Monoclinic TaPtS2Se2 from first principles

The starting structure is that of PtSe2 (P-3m1), with 1/2 of the Se replaced by S and 1/2 of the Pt replaced by Ta in one ordered arrangement.

Structure relaxed by r2SCAN+D3(BJ) in our DFT code. Also run on that structure: the hybrid HSE06+D3(BJ) (our DFT code) and the hybrid HSE12s (our DFT code). Relaxed separately: rVV10 (our DFT code).

Computing times, on virtual CPUs of a shared AMD EPYC server
Method | k-points | One run
r2SCAN+D3(BJ) (our DFT code) | 10×7×10 | 3 min on 1 CPU
r2SCAN+D3(BJ) (VASP) | 10×7×10 | not given
rVV10 (our DFT code) | 10×7×10 | 1.9 min on 1 CPU
r2SCAN (our DFT code) | 10×7×10 | 1.8 min on 1 CPU
HSE06+D3(BJ) (our DFT code) | 10×7×10 | 3.6 min on 12 CPUs
HSE12s (our DFT code) | 10×7×10 | 2.7 min on 12 CPUs
One run is the wall time to compute the 6-atom cell from scratch, at fixed geometry with those k-points, plus any analysis of its bands, orbitals and charges, which differs between methods.

The formation energy's elemental references include the S8 molecule. HSE06+D3(BJ) tends to make a metal's bands too wide and its moments too large, so a GGA is often nearer to measurement. HSE12s tends to make a metal's bands too wide and its moments too large, so a GGA is often nearer to measurement. HSE12s is a refit of the screened hybrid HSE06, with more exact exchange of half the range. The density of states is a broadened average over interpolated bands, and can be 20% or more from the value at the Fermi level itself.

The crystal is monoclinic (Cm). Its primitive cell in POSCAR format:
TaPtS2Se2
1.0
0 3.506 0
-2.9325 0 5.2252
6.6555 -1.753 0.2235
S Se Ta Pt
2 2 1 1
Direct
0.3647 0.6934 0.7294
0.1351 0.7976 0.2702
0.616 0.2787 0.2321
0.884 0.2092 0.7681
0.5022 0.5575 0.0045
0.9979 0.9635 0.9957

Property | Method and value
Formation energy (eV/atom) | r2SCAN+D3(BJ) gives −0.713, rVV10 gives −0.616
Volume per atom (Å³) | r2SCAN+D3(BJ) gives 20.70, rVV10 gives 21.44
Bulk modulus (GPa) | rVV10 gives 44
Density of states at E_F (states/eV per atom) | r2SCAN+D3(BJ) gives 0.55, HSE06+D3(BJ) gives 0.47, rVV10 gives 0.59, HSE12s gives 0.48
Shear modulus (GPa) | rVV10 gives 22

It has no band gap in r2SCAN+D3(BJ), and the states at the Fermi level are mainly Se p, Ta d and Pt d. It has none in HSE06+D3(BJ) or HSE12s either. BEEF-vdW in the program VASP disagrees on the volume per atom, giving 23.04 Å³.